Relaxed structures: InAl7P6As2

In InAl7P6As2, one As atom in 4 (site 1 of 2) was replaced by S or Se. All runs used one cell of 32 atoms, in which the atoms and the lattice relaxed.

InAl7P6As2 (Cm), relaxed in r2SCAN (VASP):
{"group": "Cm", "cell": {"a": 25.83, "b": 3.941, "c": 6.832, "beta": 95.06}, "sites": [["Al", "2a", 0.0002, 0.5, 0.4941], ["Al", "2a", 0.1232, 0, 0.3758], ["Al", "2a", 0.1269, 0.5, 0.8738], ["Al", "2a", 0.2497, 0, 0.7489], ["Al", "2a", 0.3746, 0.5, 0.6346], ["Al", "2a", 0.3757, 0, 0.116], ["Al", "2a", 0.4998, 0.5, 0.0054], ["As", "2a", 0.0318, 0.5, 0.8424], ["As", "2a", 0.405, 0, 0.4672], ["In", "2a", 0.2503, 0.5, 0.2524], ["P", "2a", 0.0307, 0, 0.3443], ["P", "2a", 0.1515, 0.5, 0.2185], ["P", "2a", 0.1569, 0, 0.717], ["P", "2a", 0.2824, 0.5, 0.6119], ["P", "2a", 0.2844, 0, 0.0772], ["P", "2a", 0.4074, 0.5, 0.9705]]}

InAl7P6As2 (Cm), relaxed in PBEsol (VASP):
{"group": "Cm", "cell": {"a": 25.808, "b": 3.941, "c": 6.828, "beta": 95.05}, "sites": [["Al", "2a", 0.0003, 0.5, 0.4937], ["Al", "2a", 0.1234, 0, 0.3757], ["Al", "2a", 0.1271, 0.5, 0.8739], ["Al", "2a", 0.2495, 0, 0.7484], ["Al", "2a", 0.3746, 0.5, 0.635], ["Al", "2a", 0.3755, 0, 0.1157], ["Al", "2a", 0.4998, 0.5, 0.0058], ["As", "2a", 0.0318, 0.5, 0.8424], ["As", "2a", 0.405, 0, 0.467], ["In", "2a", 0.2504, 0.5, 0.2526], ["P", "2a", 0.0308, 0, 0.3444], ["P", "2a", 0.1518, 0.5, 0.2187], ["P", "2a", 0.1568, 0, 0.7167], ["P", "2a", 0.2824, 0.5, 0.6116], ["P", "2a", 0.2841, 0, 0.0775], ["P", "2a", 0.4074, 0.5, 0.9709]]}

S substituting for As (site 1 of 2) in InAl7P6As2 (Cm), 1 in 4, spin-polarized, relaxed in r2SCAN (VASP):
32
Lattice="-0.6119 3.921 6.802 0.6114 3.9319 -6.8083 -12.8188 -1.9624 0.0309" pbc="T T T"
Al -12.209 1.983 -6.719
In -5.932 3.939 -5.074
P -11.62 1.956 -4.428
Al -9.258 1.976 -4.229
As -2.126 1.962 -3.624
P -5.347 3.931 -2.628
Al -2.992 3.926 -2.479
P -8.66 1.973 -1.901
Al -6.272 1.973 -1.685
As -11.906 0.002 -1.056
S -11.923 3.925 -1.049
Al -9.482 0.002 -0.825
Al -9.514 3.927 -0.845
P -2.336 -0.019 -0.208
P -2.327 3.945 -0.207
Al -12.815 1.953 0.093
P -5.539 1.964 0.537
P -5.585 5.889 0.527
Al -3.195 1.965 0.799
Al -3.257 5.888 0.791
P -9.066 0.001 1.504
P -9.111 3.924 1.48
In -6.572 3.92 1.711
P -12.232 1.973 2.379
Al -9.876 1.955 2.575
As -2.698 1.961 3.207
Al -13.09 0.003 3.365
Al -0.311 5.888 3.352
P -5.99 3.919 4.165
Al -3.625 3.924 4.322
P -9.283 1.949 4.9
Al -6.9 1.951 5.111

S substituting for As (site 1 of 2) in InAl7P6As2 (Cm), 1 in 4, spin-polarized, relaxed in PBEsol (VASP):
32
Lattice="-0.6103 3.9278 6.7984 0.6128 3.923 -6.7954 -12.8114 -1.9667 0.0291" pbc="T T T"
Al -12.197 1.966 -6.706
In -5.922 3.927 -5.062
P -11.606 1.944 -4.417
Al -9.246 1.967 -4.22
As -2.13 1.958 -3.619
P -5.344 3.926 -2.621
Al -2.992 3.922 -2.468
P -8.655 1.969 -1.896
Al -6.272 1.969 -1.681
As -11.894 -0.002 -1.054
S -11.913 3.922 -1.042
Al -9.468 -0.002 -0.822
Al -9.508 3.921 -0.84
P -2.335 -0.022 -0.207
P -2.325 3.945 -0.2
Al -12.804 1.951 0.093
P -5.534 1.959 0.543
P -5.588 5.884 0.535
Al -3.187 1.962 0.798
Al -3.259 5.885 0.793
P -9.05 0.001 1.505
P -9.097 3.922 1.485
In -6.566 3.913 1.711
P -12.218 1.973 2.38
Al -9.863 1.953 2.574
As -2.699 1.967 3.207
Al -13.079 -0.002 3.363
Al -0.312 5.889 3.351
P -5.994 3.923 4.161
Al -3.631 3.928 4.325
P -9.281 1.952 4.896
Al -6.903 1.953 5.104

Se substituting for As (site 1 of 2) in InAl7P6As2 (Cm), 1 in 4, relaxed in r2SCAN (VASP):
32
Lattice="-0.6116 3.9397 6.8191 0.6151 3.9336 -6.8153 -12.8749 -1.9741 0.0268" pbc="T T T"
In -5.963 3.931 -5.077
P -11.664 1.946 -4.432
Al -9.295 1.972 -4.236
As -2.131 1.966 -3.628
P -5.366 3.935 -2.629
Al -3.009 3.93 -2.48
P -8.676 1.962 -1.91
Al -6.289 1.967 -1.693
As -11.949 -0.004 -1.063
Se -11.973 3.932 -1.05
Al -9.515 -0.004 -0.826
Al -9.461 3.932 -0.835
P -2.368 -0.01 -0.202
P -2.363 3.944 -0.198
Al -0.04 0.074 0.09
Al -0.037 3.864 0.092
P -5.589 1.963 0.541
P -5.604 5.901 0.538
Al -3.25 1.967 0.798
Al -3.273 5.903 0.801
P -9.105 -0.002 1.506
P -9.128 3.934 1.501
In -6.589 3.93 1.731
P -12.277 1.979 2.385
Al -9.909 1.956 2.581
As -2.731 1.97 3.202
Al -0.302 1.97 3.268
Al -0.312 5.906 3.363
P -5.992 3.936 4.181
Al -3.63 3.942 4.335
P -9.294 1.968 4.906
Al -6.909 1.966 5.12

Se substituting for As (site 1 of 2) in InAl7P6As2 (Cm), 1 in 4, relaxed in PBEsol (VASP):
32
Lattice="-0.6105 3.9388 6.8137 0.6145 3.9326 -6.8097 -12.8635 -1.9744 0.0262" pbc="T T T"
In -5.953 3.929 -5.072
P -11.648 1.942 -4.427
Al -9.281 1.971 -4.233
As -2.135 1.965 -3.626
P -5.364 3.934 -2.629
Al -3.008 3.929 -2.474
P -8.67 1.961 -1.91
Al -6.288 1.967 -1.693
As -11.933 -0.005 -1.065
Se -11.961 3.931 -1.049
Al -9.498 -0.004 -0.825
Al -9.451 3.93 -0.836
P -2.369 -0.012 -0.2
P -2.362 3.944 -0.195
Al -0.039 0.073 0.092
Al -0.034 3.864 0.095
P -5.588 1.962 0.543
P -5.607 5.898 0.539
Al -3.247 1.966 0.795
Al -3.275 5.901 0.797
P -9.087 -0.002 1.506
P -9.114 3.932 1.501
In -6.582 3.928 1.728
P -12.259 1.98 2.385
Al -9.894 1.955 2.578
As -2.732 1.97 3.2
Al -0.3 1.97 3.264
Al -0.314 5.904 3.357
P -5.992 3.935 4.174
Al -3.632 3.94 4.335
P -9.288 1.968 4.9
Al -6.908 1.965 5.112
